Tetragonal SrNi2Sn2 from first principles

This crystal was modelled from SrNi2Si2 (I4/mmm) by replacing Si by Sn.

Method
r2SCAN: meta-GGA DFT (our DFT code), gave the structure
HSE06: hybrid DFT (our DFT code), relaxed for itself
PBEsol: plane-wave DFT (our DFT code), relaxed for itself
RPA@r2SCAN: random-phase approximation (VASP), at the r2SCAN geometry

Computing times, on virtual CPUs of a shared AMD EPYC server
Method | k-points | One run
r2SCAN (our DFT code) | 9×9×9 | 53 s on 1 CPU
r2SCAN (VASP) | 9×9×9 | not given
PBEsol (our DFT code) | 9×9×9 | 35 s on 1 CPU
r2SCAN+rVV10 (our DFT code) | 9×9×9 | 2 min on 2 CPUs
HSE06 (our DFT code) | 7×7×7 | 42 s on 4 CPUs
RPA@r2SCAN (VASP) | n/a | not given
PBEsol+DMFT (w2dynamics) | 10×10×10 | not given
One run is the wall time to compute the 5-atom cell from scratch, at fixed geometry with those k-points, plus any analysis of its bands, orbitals and charges, which differs between methods. The RPA's time for a cell covers about twenty starts of its program, on the primitive cell and several k-meshes, which count as one run. DMFT's k-points and times are for primitive cells, which can have fewer atoms, and one run covers its bands and all the iterations of its loop.

A machine-learned potential finds that this structure, once disturbed, distorts and gains at least 36 meV per atom. The properties listed below are for a state with no moment on Ni. The RPA's numerical error is about 5 meV per atom in a crystal with a clear gap and 15 in one without, or at times three times that, so it doesn't resolve smaller differences. Its formation energies count from magnetic elements whose own energies can be 0.1 to 0.2 eV per atom off. HSE06 tends to make a metal's bands too wide and its moments too large, so a GGA is often nearer to measurement. The density of states is a broadened average over interpolated bands, and can be 20% or more from the value at the Fermi level itself.

Structure
The crystal is tetragonal (I4/mmm). Its primitive cell in POSCAR format:
SrNi2Sn2
1.0
-4.4617 0 0
0 4.4617 0
2.2309 -2.2309 -5.4016
Sn Ni Sr
2 2 1
Direct
0.6425 0.6425 0.285
0.3575 0.3575 0.715
0.75 0.25 0.5
0.25 0.75 0.5
0 0 0

Stability
At 0 K, PBEsol finds it unstable, with imaginary vibration at the zone centre (down to 34i cm⁻¹).

Properties
Property | Method and value
Formation energy (eV/atom) | r2SCAN gives −0.393, HSE06 gives −0.403, PBEsol gives −0.417, RPA@r2SCAN gives −0.403
Volume per atom (Å³) | r2SCAN gives 21.51, HSE06 gives 21.57, PBEsol gives 20.96
Density of states at E_F (states/eV per atom) | r2SCAN gives 0.61, HSE06 gives 0.46, PBEsol gives 0.65
Highest phonon at Γ (cm⁻¹) | PBEsol gives 230

It has no band gap in r2SCAN. It has none in HSE06 either. Dynamical mean-field theory (PBEsol+DMFT in w2dynamics; U = 8.5 eV and J = 0.93 eV on Ni d) describes the paramagnet at 600 K. Such results depend on U and J. The paramagnet is a Fermi liquid. It has a mass enhancement of 1.2 and no large unscreened d moment.